Relaxed structures: CeAgGe

Films of CeAgGe with (11-20) faces were cut to different thicknesses. Each has the bulk's composition, and bare surfaces. The in-plane lattice was held at the bulk's, and all atoms relaxed.

CeAgGe (P63mc), spin-polarized, relaxed in PBEsol:
{"group": "P6_3mc", "cell": {"a": 4.497, "c": 7.387}, "sites": [["Ag", "2b", "1/3", "2/3", 0.2428], ["Ce", "2a", 0, 0, 0.012], ["Ge", "2b", "1/3", "2/3", 0.7853]]}

CeAgGe (P63mc), spin-polarized, relaxed in r2SCAN:
{"group": "P6_3mc", "cell": {"a": 4.549, "c": 7.751}, "sites": [["Ag", "2b", "1/3", "2/3", 0.2375], ["Ce", "2a", 0, 0, 0.008], ["Ge", "2b", "1/3", "2/3", 0.7945]]}

The (11-20) surface of CeAgGe (P63mc), 4.5 Å film, spin-polarized, relaxed in PBEsol:
12
Lattice="7.3871 0 0 0 7.7885 0 0 0 15.2483" pbc="T T F"
Ag 5.441 1.171 6.288
Ag 1.747 6.617 6.288
Ge 1.749 1.497 6.563
Ge 5.442 6.291 6.563
Ce 3.595 3.894 6.81
Ce 7.288 3.894 6.81
Ce 3.595 0 8.439
Ce 7.288 0 8.439
Ge 5.442 2.397 8.686
Ge 1.749 5.391 8.686
Ag 1.747 2.723 8.96
Ag 5.441 5.065 8.96

The (11-20) surface of CeAgGe (P63mc), 6.7 Å film, spin-polarized, relaxed in PBEsol:
18
Lattice="7.3871 0 0 0 7.7885 0 0 0 17.4967" pbc="T T F"
Ge 1.333 1.44 6.382
Ge 5.026 6.349 6.382
Ag 5.993 1.062 6.469
Ag 2.299 6.727 6.469
Ce 3.53 3.649 6.636
Ce 7.224 4.139 6.636
Ce 3.674 0.233 8.748
Ag 1.401 2.531 8.748
Ge 5.566 2.618 8.748
Ge 1.873 5.17 8.748
Ag 5.095 5.258 8.748
Ce 7.368 7.555 8.748
Ce 3.53 3.649 10.86
Ce 7.224 4.139 10.86
Ag 5.993 1.062 11.028
Ag 2.299 6.727 11.028
Ge 1.333 1.44 11.114
Ge 5.026 6.349 11.114

The (11-20) surface of CeAgGe (P63mc), 9.0 Å film, spin-polarized, relaxed in PBEsol:
24
Lattice="7.3871 0 0 0 7.7885 0 0 0 19.745" pbc="T T F"
Ag 5.951 1.027 6.409
Ge 1.362 1.473 6.413
Ge 5.055 6.315 6.413
Ag 2.258 6.761 6.409
Ce 3.543 3.745 6.657
Ce 7.237 4.043 6.657
Ce 3.608 0.076 8.716
Ge 5.464 2.59 8.666
Ge 1.771 5.199 8.666
Ce 7.302 7.713 8.716
Ag 1.64 2.558 8.811
Ag 5.334 5.23 8.811
Ag 5.334 1.336 10.934
Ag 1.64 6.453 10.934
Ce 7.302 3.819 11.029
Ce 3.608 3.97 11.029
Ge 1.771 1.305 11.079
Ge 5.464 6.484 11.079
Ce 7.237 0.149 13.088
Ce 3.543 7.639 13.088
Ge 5.055 2.421 13.332
Ag 2.258 2.867 13.336
Ag 5.951 4.921 13.336
Ge 1.362 5.367 13.332
